Relaxed structures: Mn2FeGa

One point defect at a time was put into Mn2FeGa: Mn vacancy; Ga vacancy. The perfect cell has 32 atoms. Its lattice was held, and the atoms relaxed.

Mn2FeGa (Fm-3m), spin-polarized, relaxed in r2SCAN (VASP):
{"group": "Fm-3m", "cell": {"a": 5.912}, "sites": [["Fe", "4a", 0, 0, 0], ["Ga", "4b", 0, 0, 0.5], ["Mn", "8c", 0.25, 0.25, 0.25]]}

A neutral Mn vacancy in Mn2FeGa (Fm-3m), 32-atom cell, spin-polarized, relaxed in PBEsol (our DFT code):
{"group": "F-43m", "cell": {"a": 11.541}, "sites": [["Fe", "16e", 0.1247, 0.1247, 0.1247], ["Fe", "16e", 0.1248, 0.1248, 0.6248], ["Ga", "16e", 0.1127, 0.1127, 0.8873], ["Ga", "16e", 0.1271, 0.1271, 0.3729], ["Mn", "4b", 0, 0, 0.5], ["Mn", "4c", 0.25, 0.25, 0.25], ["Mn", "4d", 0.25, 0.25, 0.75], ["Mn", "24f", 0, 0, 0.2558], ["Mn", "24g", 0.0055, 0.25, 0.75]]}

A neutral Mn vacancy in Mn2FeGa (Fm-3m), 32-atom cell, spin-polarized, relaxed in r2SCAN (VASP) (doubtful):
{"group": "F-43m", "cell": {"a": 11.824}, "sites": [["Fe", "16e", 0.1178, 0.1178, 0.1178], ["Fe", "16e", 0.1248, 0.1248, 0.6248], ["Ga", "16e", 0.121, 0.121, 0.879], ["Ga", "16e", 0.1245, 0.1245, 0.3755], ["Mn", "4b", 0, 0, 0.5], ["Mn", "4c", 0.25, 0.25, 0.25], ["Mn", "4d", 0.25, 0.25, 0.75], ["Mn", "24f", 0, 0, 0.255], ["Mn", "24g", 0.0013, 0.25, 0.25]]}

A neutral Ga vacancy in Mn2FeGa (Fm-3m), 32-atom cell, spin-polarized, relaxed in PBEsol (our DFT code):
{"group": "Fm-3m", "cell": {"a": 11.541}, "sites": [["Fe", "8c", 0.25, 0.25, 0.25], ["Fe", "24e", 0, 0, 0.2475], ["Ga", "4a", 0, 0, 0], ["Ga", "24d", 0, 0.25, 0.25], ["Mn", "32f", 0.1137, 0.1137, 0.3863], ["Mn", "32f", 0.1252, 0.1252, 0.1252]]}

A neutral Ga vacancy in Mn2FeGa (Fm-3m), 32-atom cell, spin-polarized, relaxed in r2SCAN (VASP) (doubtful):
{"group": "Fm-3m", "cell": {"a": 11.824}, "sites": [["Fe", "8c", 0.25, 0.25, 0.25], ["Fe", "24e", 0, 0, 0.2446], ["Ga", "4a", 0, 0, 0], ["Ga", "24d", 0, 0.25, 0.25], ["Mn", "32f", 0.1169, 0.1169, 0.3831], ["Mn", "32f", 0.1253, 0.1253, 0.1253]]}
